Relaxed structures from a DFT study of In on Mo's site in MoTe2 (P63/mmc)

They can include metastable forms and reference structures, such as a clean host or a free molecule. Learned potentials proposed many of the starting structures, and made any amorphous part.

A periodic cell (InMo17Te36, charge +1), relaxed in DD-RSH-CAM:
54
Lattice="10.6266 0 0 5.3133 9.2029 0 0 0 14.1809" pbc="T T T"
Te 8.903 7.189 1.637
Te 1.954 0.777 1.669
Te 5.305 0.984 1.666
Te 10.506 4.381 1.66
Te 12.356 7.177 1.68
Te 3.533 4.089 1.839
Te 7.088 4.089 1.757
Te 5.319 7.148 1.752
Te 8.873 1.024 2.046
Mo 3.659 1.947 3.545
In 11.302 2.447 3.542
Mo 5.378 5.144 3.546
Mo 8.723 5.337 3.547
Mo 12.363 5.258 3.544
Mo 7.209 7.947 3.544
Mo 14.1 8 3.545
Mo 10.615 8.185 3.546
Mo 6.89 2.061 3.55
Te 8.866 1.027 5.052
Te 3.531 4.088 5.251
Te 7.089 4.091 5.337
Te 5.318 7.148 5.338
Te 1.951 0.775 5.417
Te 5.297 0.98 5.426
Te 10.508 4.376 5.431
Te 12.359 7.176 5.412
Te 8.901 7.189 5.455
Te 3.543 2.048 8.861
Te 7.091 2.041 8.86
Te 10.626 2.046 8.855
Te 5.308 5.11 8.853
Te 8.846 5.112 8.868
Te 12.401 5.112 8.858
Te 7.076 8.175 8.867
Te 10.628 8.184 8.866
Te 14.17 8.188 8.856
Mo 1.772 1.03 10.634
Mo 5.321 1.031 10.635
Mo 8.867 1.03 10.634
Mo 3.548 4.095 10.634
Mo 7.08 4.091 10.634
Mo 10.633 4.091 10.634
Mo 5.311 7.155 10.634
Mo 8.859 7.162 10.634
Mo 12.407 7.163 10.633
Te 3.543 2.047 12.409
Te 7.093 2.041 12.411
Te 10.626 2.045 12.413
Te 5.309 5.108 12.415
Te 8.847 5.109 12.4
Te 12.402 5.112 12.407
Te 7.078 8.173 12.4
Te 10.63 8.179 12.402
Te 14.169 8.186 12.408

A periodic cell (InMo17Te36, net moment 1 μB), relaxed in DD-RSH-CAM:
54
Lattice="10.6266 0 0 5.3133 9.2029 0 0 0 14.1809" pbc="T T T"
Te 8.899 7.19 1.625
Te 1.951 0.79 1.668
Te 5.316 0.992 1.685
Te 10.517 4.375 1.663
Te 12.372 7.184 1.696
Te 3.526 4.083 1.833
Te 7.097 4.084 1.774
Te 5.317 7.159 1.77
Te 8.861 1.019 1.911
Mo 3.646 1.952 3.545
Mo 6.933 2.021 3.547
In 11.176 2.371 3.541
Mo 5.359 5.133 3.545
Mo 12.365 5.246 3.543
Mo 8.739 5.347 3.545
Mo 7.222 7.96 3.544
Mo 14.088 8.056 3.548
Mo 10.607 8.178 3.545
Te 8.851 1.014 5.192
Te 3.525 4.083 5.256
Te 7.098 4.085 5.317
Te 5.319 7.158 5.321
Te 1.949 0.79 5.417
Te 5.313 0.99 5.405
Te 10.516 4.369 5.423
Te 12.37 7.18 5.395
Te 8.899 7.189 5.464
Te 3.546 2.048 8.859
Te 7.091 2.044 8.859
Te 10.632 2.049 8.857
Te 5.31 5.11 8.854
Te 8.851 5.112 8.865
Te 12.402 5.114 8.857
Te 7.08 8.177 8.865
Te 10.629 8.185 8.866
Te 14.173 8.188 8.856
Mo 1.779 1.029 10.635
Mo 5.322 1.033 10.636
Mo 8.868 1.031 10.634
Mo 3.548 4.095 10.634
Mo 7.083 4.093 10.634
Mo 10.635 4.098 10.634
Mo 5.314 7.157 10.634
Mo 8.86 7.162 10.634
Mo 12.409 7.163 10.633
Te 3.545 2.047 12.412
Te 7.093 2.043 12.412
Te 10.632 2.048 12.412
Te 5.31 5.11 12.415
Te 8.85 5.111 12.404
Te 12.403 5.115 12.41
Te 7.081 8.176 12.404
Te 10.632 8.18 12.404
Te 14.172 8.186 12.41
